Relaxed structures: Cs3RbClI3

Biaxial strain was applied to Cs3RbClI3 in the (10-10) plane. Positive strain is tensile. Indices refer to the conventional cell of the ordered crystal (R-3m). On the cubic axes of the simpler crystal in which Cl and I aren't told apart, (10-10) is of the type {211}. The atoms and the rest of the lattice relaxed, so that the only stress is the imposed one.

Cs3RbClI3 (R-3m), -2% biaxial strain in the (10-10) plane, relaxed in PBEsol (Quantum ESPRESSO):
{"group": "C2/m", "cell": {"a": 8.793, "b": 12.097, "c": 7.535, "beta": 124.54}, "sites": [["Cl", "2c", 0, 0, 0.5], ["Cs", "2b", 0, 0.5, 0], ["Cs", "4f", 0.25, 0.25, 0.5], ["I", "2d", 0, 0.5, 0.5], ["I", "4e", 0.25, 0.25, 0], ["Rb", "2a", 0, 0, 0]]}

Cs3RbClI3 (R-3m), -1% biaxial strain in the (10-10) plane, relaxed in PBEsol (Quantum ESPRESSO):
{"group": "C2/m", "cell": {"a": 8.784, "b": 12.22, "c": 7.612, "beta": 125.15}, "sites": [["Cl", "2c", 0, 0, 0.5], ["Cs", "2b", 0, 0.5, 0], ["Cs", "4f", 0.25, 0.25, 0.5], ["I", "2d", 0, 0.5, 0.5], ["I", "4e", 0.25, 0.25, 0], ["Rb", "2a", 0, 0, 0]]}

Cs3RbClI3 (R-3m), +1% biaxial strain in the (10-10) plane, relaxed in PBEsol (Quantum ESPRESSO):
{"group": "C2/m", "cell": {"a": 8.78, "b": 12.467, "c": 7.533, "beta": 123.77}, "sites": [["Cl", "2d", 0, 0.5, 0.5], ["Cs", "2b", 0, 0.5, 0], ["Cs", "4f", 0.25, 0.25, 0.5], ["I", "2c", 0, 0, 0.5], ["I", "4e", 0.25, 0.25, 0], ["Rb", "2a", 0, 0, 0]]}

Cs3RbClI3 (R-3m), +2% biaxial strain in the (10-10) plane, relaxed in PBEsol (Quantum ESPRESSO):
{"group": "C2/m", "cell": {"a": 8.785, "b": 12.59, "c": 7.496, "beta": 123.07}, "sites": [["Cl", "2d", 0, 0.5, 0.5], ["Cs", "2b", 0, 0.5, 0], ["Cs", "4f", 0.25, 0.25, 0.5], ["I", "2c", 0, 0, 0.5], ["I", "4e", 0.25, 0.25, 0], ["Rb", "2a", 0, 0, 0]]}

Cs3RbClI3 (R-3m), +2% biaxial strain in the (10-10) plane, other dimensions held, relaxed in PBEsol (Quantum ESPRESSO):
{"group": "C2/m", "cell": {"a": 8.839, "b": 12.59, "c": 7.591, "beta": 123.59}, "sites": [["Cl", "2d", 0, 0.5, 0.5], ["Cs", "2b", 0, 0.5, 0], ["Cs", "4f", 0.25, 0.25, 0.5], ["I", "2c", 0, 0, 0.5], ["I", "4e", 0.25, 0.25, 0], ["Rb", "2a", 0, 0, 0]]}
